Relaxed structures: Cs2MoBr6

In Cs2MoBr6, one Br atom in 24 was replaced by S, Cl or Se. All runs used one cell of 36 atoms, in which the atoms and the lattice relaxed.

S substituting for Br in Cs2MoBr6 (Fm-3m), 1 in 24, spin-polarized, relaxed in HSE06:
{"group": "P4mm", "cell": {"a": 11.061, "c": 10.888}, "sites": [["Br", "1a", 0, 0, 0.2147], ["Br", "1b", 0.5, 0.5, 0.2405], ["Br", "1b", 0.5, 0.5, 0.7682], ["Br", "2c", 0, 0.5, 0.2725], ["Br", "2c", 0, 0.5, 0.7367], ["Br", "4e", 0, 0.2295, 0.9879], ["Br", "4e", 0, 0.2673, 0.5074], ["Br", "4f", 0.2284, 0.5, 0.5019], ["Br", "4f", 0.2711, 0.5, 0.0049], ["Cs", "4d", 0.2399, 0.2399, 0.253], ["Cs", "4d", 0.2552, 0.2552, 0.7489], ["Mo", "1a", 0, 0, 0.959], ["Mo", "1b", 0.5, 0.5, 0.0061], ["Mo", "2c", 0, 0.5, 0.5054], ["S", "1a", 0, 0, 0.7667]]}

Cl substituting for Br in Cs2MoBr6 (Fm-3m), 1 in 24, spin-polarized, relaxed in r2SCAN:
{"group": "P4mm", "cell": {"a": 10.853, "c": 10.769}, "sites": [["Br", "1a", 0, 0, 0.2348], ["Br", "1b", 0.5, 0.5, 0.2389], ["Br", "1b", 0.5, 0.5, 0.7593], ["Br", "2c", 0, 0.5, 0.2642], ["Br", "2c", 0, 0.5, 0.7361], ["Br", "4e", 0, 0.2366, 0.999], ["Br", "4e", 0, 0.2621, 0.5003], ["Br", "4f", 0.234, 0.5, 0.5001], ["Br", "4f", 0.2658, 0.5, 0.999], ["Cl", "1a", 0, 0, 0.7776], ["Cs", "4d", 0.2462, 0.2462, 0.7476], ["Cs", "4d", 0.2484, 0.2484, 0.2517], ["Mo", "1a", 0, 0, 0.9988], ["Mo", "1b", 0.5, 0.5, 0.9988], ["Mo", "2c", 0, 0.5, 0.5003]]}

Cl substituting for Br in Cs2MoBr6 (Fm-3m), 1 in 24, spin-polarized, relaxed in PBEsol:
{"group": "P4mm", "cell": {"a": 10.58, "c": 10.604}, "sites": [["Br", "1a", 0, 0, 0.2378], ["Br", "1b", 0.5, 0.5, 0.2373], ["Br", "1b", 0.5, 0.5, 0.7603], ["Br", "2c", 0, 0.5, 0.2614], ["Br", "2c", 0, 0.5, 0.7385], ["Br", "4e", 0, 0.2391, 0.9995], ["Br", "4e", 0, 0.2607, 0.5001], ["Br", "4f", 0.2389, 0.5, 0.5], ["Br", "4f", 0.261, 0.5, 0.9989], ["Cl", "1a", 0, 0, 0.7757], ["Cs", "4d", 0.2478, 0.2478, 0.7497], ["Cs", "4d", 0.2501, 0.2501, 0.2496], ["Mo", "1a", 0, 0, 0.9994], ["Mo", "1b", 0.5, 0.5, 0.9985], ["Mo", "2c", 0, 0.5, 0.5]]}

Se substituting for Br in Cs2MoBr6 (Fm-3m), 1 in 24, spin-polarized, relaxed in HSE06:
{"group": "P4mm", "cell": {"a": 11.089, "c": 10.851}, "sites": [["Br", "1a", 0, 0, 0.2136], ["Br", "1b", 0.5, 0.5, 0.2423], ["Br", "1b", 0.5, 0.5, 0.7687], ["Br", "2c", 0, 0.5, 0.2723], ["Br", "2c", 0, 0.5, 0.7377], ["Br", "4e", 0, 0.2294, 0.9873], ["Br", "4e", 0, 0.2678, 0.5078], ["Br", "4f", 0.2278, 0.5, 0.5022], ["Br", "4f", 0.2717, 0.5, 0.006], ["Cs", "4d", 0.2394, 0.2394, 0.2526], ["Cs", "4d", 0.2564, 0.2564, 0.7502], ["Mo", "1a", 0, 0, 0.9587], ["Mo", "1b", 0.5, 0.5, 0.0074], ["Mo", "2c", 0, 0.5, 0.5059], ["Se", "1a", 0, 0, 0.7528]]}
